Relaxed structures: Nb2TaMo6

A uniaxial stress strained Nb2TaMo6 along [100]. Positive strain is tensile. Indices refer to the conventional cell of the ordered crystal (C2/m). The atoms and the rest of the lattice relaxed, so that the only stress is the imposed one.

Nb2TaMo6 (C2/m), -1.5% uniaxial strain along [100], relaxed in r2SCAN (VASP):
{"group": "C2/m", "cell": {"a": 12.968, "b": 4.53, "c": 5.337, "beta": 110.82}, "sites": [["Mo", "4i", 0.0558, 0.5, 0.7765], ["Mo", "4i", 0.1661, 0.5, 0.3278], ["Mo", "4i", 0.2236, 0, 0.117], ["Nb", "4i", 0.1137, 0, 0.5636], ["Ta", "2a", 0, 0, 0]]}

Nb2TaMo6 (C2/m), -1.5% uniaxial strain along [100], relaxed in PBEsol (VASP):
{"group": "C2/m", "cell": {"a": 12.875, "b": 4.495, "c": 5.293, "beta": 110.85}, "sites": [["Mo", "4i", 0.0559, 0.5, 0.7767], ["Mo", "4i", 0.1662, 0.5, 0.3286], ["Mo", "4i", 0.2236, 0, 0.1162], ["Nb", "4i", 0.1136, 0, 0.5627], ["Ta", "2a", 0, 0, 0]]}

Nb2TaMo6 (C2/m), -3% uniaxial strain along [100], relaxed in r2SCAN (VASP):
{"group": "C2/m", "cell": {"a": 12.771, "b": 4.546, "c": 5.362, "beta": 110.39}, "sites": [["Mo", "4i", 0.0558, 0.5, 0.7765], ["Mo", "4i", 0.1659, 0.5, 0.3278], ["Mo", "4i", 0.2237, 0, 0.1168], ["Nb", "4i", 0.1137, 0, 0.5632], ["Ta", "2a", 0, 0, 0]]}

Nb2TaMo6 (C2/m), -3% uniaxial strain along [100], relaxed in PBEsol (VASP):
{"group": "C2/m", "cell": {"a": 12.679, "b": 4.513, "c": 5.314, "beta": 110.43}, "sites": [["Mo", "4i", 0.0558, 0.5, 0.7767], ["Mo", "4i", 0.1661, 0.5, 0.3286], ["Mo", "4i", 0.2237, 0, 0.116], ["Nb", "4i", 0.1135, 0, 0.5623], ["Ta", "2a", 0, 0, 0]]}

Nb2TaMo6 (C2/m), -4.5% uniaxial strain along [100], relaxed in r2SCAN (VASP):
{"group": "C2/m", "cell": {"a": 12.573, "b": 4.56, "c": 5.388, "beta": 109.89}, "sites": [["Mo", "4i", 0.0558, 0.5, 0.7765], ["Mo", "4i", 0.1658, 0.5, 0.3277], ["Mo", "4i", 0.2239, 0, 0.1167], ["Nb", "4i", 0.1136, 0, 0.5627], ["Ta", "2a", 0, 0, 0]]}

Nb2TaMo6 (C2/m), -4.5% uniaxial strain along [100], relaxed in PBEsol (VASP):
{"group": "C2/m", "cell": {"a": 12.483, "b": 4.529, "c": 5.338, "beta": 109.95}, "sites": [["Mo", "4i", 0.0558, 0.5, 0.7766], ["Mo", "4i", 0.166, 0.5, 0.3285], ["Mo", "4i", 0.2239, 0, 0.1159], ["Nb", "4i", 0.1135, 0, 0.5619], ["Ta", "2a", 0, 0, 0]]}

Nb2TaMo6 (C2/m), -4.5% uniaxial strain along [100], other dimensions held, relaxed in r2SCAN (VASP):
{"group": "C2/m", "cell": {"a": 12.573, "b": 4.511, "c": 5.284, "beta": 110.29}, "sites": [["Mo", "4i", 0.0558, 0.5, 0.7765], ["Mo", "4i", 0.166, 0.5, 0.3283], ["Mo", "4i", 0.2237, 0, 0.1164], ["Nb", "4i", 0.1135, 0, 0.5627], ["Ta", "2a", 0, 0, 0]]}

Nb2TaMo6 (C2/m), -4.5% uniaxial strain along [100], other dimensions held, relaxed in PBEsol (VASP):
{"group": "C2/m", "cell": {"a": 12.483, "b": 4.476, "c": 5.242, "beta": 110.32}, "sites": [["Mo", "4i", 0.0558, 0.5, 0.7767], ["Mo", "4i", 0.1661, 0.5, 0.3291], ["Mo", "4i", 0.2237, 0, 0.1158], ["Nb", "4i", 0.1134, 0, 0.5618], ["Ta", "2a", 0, 0, 0]]}
